Relaxed structures: CrTaSe4

A uniaxial stress strained a sheet of CrTaSe4 along a shortest lattice vector. Positive strain is tensile. The atoms and the rest of the lattice relaxed, so that the only stress is the imposed one.

A sheet of CrTaSe4, -0.8% uniaxial strain along a shortest lattice vector, spin-polarized, relaxed in PBEsol (VASP):
6
Lattice="3.418 0 0 0 5.8643 0 0 0 16.3666" pbc="T T F"
Se 0 3.511 6.595
Se 1.709 0.444 6.652
Ta 1.709 2.468 8.208
Cr 0 5.4 8.208
Se 0 1.424 9.822
Se 1.709 4.491 9.764

A sheet of CrTaSe4, +0.8% uniaxial strain along a shortest lattice vector, spin-polarized, relaxed in PBEsol (VASP):
6
Lattice="3.4731 0 0 0 5.856 0 0 0 16.3666" pbc="T T F"
Se 0 3.494 6.606
Se 1.737 0.435 6.664
Ta 1.737 2.464 8.208
Cr 0 5.392 8.208
Se 0 1.434 9.81
Se 1.737 4.493 9.753

A sheet of CrTaSe4, +1.6% uniaxial strain along a shortest lattice vector, spin-polarized, relaxed in PBEsol (VASP):
6
Lattice="3.5006 0 0 0 5.8521 0 0 0 16.3666" pbc="T T F"
Se 0 3.486 6.612
Se 1.75 0.431 6.669
Ta 1.75 2.462 8.208
Cr 0 5.389 8.208
Se 1.75 4.494 9.747
Se 0 1.439 9.805

A sheet of CrTaSe4, +1.6% uniaxial strain along a shortest lattice vector, other dimensions held, spin-polarized, relaxed in PBEsol (VASP):
6
Lattice="3.5006 0 0 0 5.8599 0 0 0 16.3666" pbc="T T F"
Se 0 3.491 6.613
Se 1.75 0.432 6.67
Ta 1.75 2.466 8.208
Cr 0 5.396 8.208
Se 1.75 4.499 9.746
Se 0 1.441 9.804
